Relaxed structures: LiNbO3

In LiNbO3, one Li atom in 8 was replaced by Na, Mg or Pb. All runs used one cell of 40 atoms, in which the atoms and the lattice relaxed.

Na substituting for Li in LiNbO3 (R3c), 1 in 8, relaxed in PBE (VASP):
{"group": "R3", "cell": {"a": 10.483, "c": 13.999}, "sites": [["Li", "3a", 0, 0, 0.2178], ["Li", "9b", 0.1652, 0.3342, 0.0517], ["Li", "9b", 0.1653, 0.334, 0.5509], ["Na", "3a", 0, 0, 0.7322], ["Nb", "3a", 0, 0, 0.5007], ["Nb", "3a", 0, 0, 0.9972], ["Nb", "9b", 0.0027, 0.5018, 0.9998], ["Nb", "9b", 0.1689, 0.3392, 0.8332], ["O", "9b", 0.0251, 0.6678, 0.4352], ["O", "9b", 0.0251, 0.8555, 0.9335], ["O", "9b", 0.0257, 0.1687, 0.4365], ["O", "9b", 0.028, 0.3567, 0.9378], ["O", "9b", 0.1322, 0.4583, 0.4392], ["O", "9b", 0.1489, 0.6726, 0.9367], ["O", "9b", 0.1593, 0.0186, 0.1021], ["O", "9b", 0.1665, 0.1424, 0.6026]]}

Mg substituting for Li in LiNbO3 (R3c), 1 in 8, spin-polarized, relaxed in PBE (VASP):
{"group": "R3", "cell": {"a": 10.394, "c": 14.02}, "sites": [["Li", "3a", 0, 0, 0.216], ["Li", "9b", 0.0018, 0.503, 0.2222], ["Li", "9b", 0.002, 0.5035, 0.7197], ["Mg", "3a", 0, 0, 0.7138], ["Nb", "3a", 0, 0, 0.5046], ["Nb", "3a", 0, 0, 0.9988], ["Nb", "9b", 0.0071, 0.5005, 0.004], ["Nb", "9b", 0.1681, 0.3371, 0.8349], ["O", "9b", 0.0227, 0.8524, 0.9363], ["O", "9b", 0.0237, 0.3511, 0.9352], ["O", "9b", 0.0246, 0.1713, 0.4343], ["O", "9b", 0.0258, 0.67, 0.4349], ["O", "9b", 0.1447, 0.6701, 0.9337], ["O", "9b", 0.1516, 0.4824, 0.435], ["O", "9b", 0.1604, 0.1381, 0.6043], ["O", "9b", 0.1617, 0.0182, 0.103]]}

Pb substituting for Li in LiNbO3 (R3c), 1 in 8, relaxed in PBE (VASP):
{"group": "R3", "cell": {"a": 10.669, "c": 13.949}, "sites": [["Li", "3a", 0, 0, 0.2177], ["Li", "9b", 0.0012, 0.4946, 0.7211], ["Li", "9b", 0.1616, 0.3347, 0.5539], ["Nb", "3a", 0, 0, 0.5053], ["Nb", "3a", 0, 0, 0.9994], ["Nb", "9b", 0.008, 0.502, 0.0035], ["Nb", "9b", 0.1698, 0.8232, 0.8369], ["O", "9b", 0.001, 0.6938, 0.7654], ["O", "9b", 0.0297, 0.8617, 0.9258], ["O", "9b", 0.0299, 0.1657, 0.4364], ["O", "9b", 0.0373, 0.3652, 0.9358], ["O", "9b", 0.115, 0.4407, 0.4373], ["O", "9b", 0.1488, 0.6714, 0.9336], ["O", "9b", 0.1586, 0.0233, 0.0965], ["O", "9b", 0.1691, 0.1367, 0.6039], ["Pb", "3a", 0, 0, 0.753]]}
